Relaxed structures: InBNP

In InBNP, a fraction x of the P atoms was replaced by As. Every composition used one cell of 16 atoms with 4 of these sites, and the atoms and the lattice relaxed.

In2B2N2AsP (Pm), relaxed in PBEsol (VASP):
{"group": "Pm", "cell": {"a": 5.735, "b": 3.384, "c": 5.869, "beta": 90.01}, "sites": [["As", "1a", 0.589, 0, 0.9993], ["B", "1a", 0.4508, 0, 0.3433], ["B", "1b", 0.454, 0.5, 0.8227], ["In", "1a", 0.0376, 0, 0.0001], ["In", "1b", 0.0201, 0.5, 0.5005], ["N", "1a", 0.1834, 0, 0.3376], ["N", "1b", 0.187, 0.5, 0.8291], ["P", "1b", 0.5781, 0.5, 0.5008]]}
